Relaxed structures: Pb2SeTe

In Pb2SeTe, every Pb atom was replaced by Zn, Cd, Sn or Hg. Each began in the structure of Pb2SeTe, and the atoms and the lattice relaxed within its symmetry.

Pb2SeTe (C2/m), unstable to distortion according to a learned potential, relaxed in rev-vdW-DF2 (VASP):
{"group": "C2/m", "cell": {"a": 12.375, "b": 4.4, "c": 9.214, "beta": 90.71}, "sites": [["Pb", "4i", 0.1273, 0.5, 0.1371], ["Pb", "4i", 0.1325, 0.5, 0.6118], ["Se", "4i", 0.138, 0, 0.3747], ["Te", "4i", 0.1259, 0, 0.8728]]}

Cd2SeTe (C2/m), unstable to distortion according to a learned potential, relaxed in rev-vdW-DF2 (VASP):
{"group": "C2/m", "cell": {"a": 13.598, "b": 4.013, "c": 8.158, "beta": 91.79}, "sites": [["Cd", "4i", 0.1623, 0.5, 0.6082], ["Cd", "4i", 0.1692, 0.5, 0.1309], ["Se", "4i", 0.1334, 0, 0.3689], ["Te", "4i", 0.1148, 0, 0.8671]]}

Sn2SeTe (C2/m), relaxed in rev-vdW-DF2 (VASP):
{"group": "C2/m", "cell": {"a": 12.124, "b": 4.38, "c": 8.839, "beta": 90.88}, "sites": [["Se", "4i", 0.1468, 0, 0.3749], ["Sn", "4i", 0.1268, 0.5, 0.1372], ["Sn", "4i", 0.1268, 0.5, 0.6092], ["Te", "4i", 0.1302, 0, 0.8724]]}

Hg2SeTe (C2/m), unstable to distortion according to a learned potential, relaxed in rev-vdW-DF2 (VASP):
{"group": "C2/m", "cell": {"a": 13.181, "b": 4.143, "c": 8.28, "beta": 106.69}, "sites": [["Hg", "4i", 0.1388, 0.5, 0.5642], ["Hg", "4i", 0.1531, 0.5, 0.0871], ["Se", "4i", 0.1308, 0, 0.3187], ["Te", "4i", 0.1095, 0, 0.8106]]}

Hg2SeTe (C2/m), held on the lattice of Pb2SeTe, relaxed in rev-vdW-DF2 (VASP):
{"group": "C2/m", "cell": {"a": 12.374, "b": 4.4, "c": 9.211, "beta": 90.71}, "sites": [["Hg", "4i", 0.14, 0.5, 0.6985], ["Hg", "4i", 0.2057, 0.5, 0.1053], ["Se", "4i", 0.1586, 0, 0.4196], ["Te", "4i", 0.009, 0, 0.2215]]}
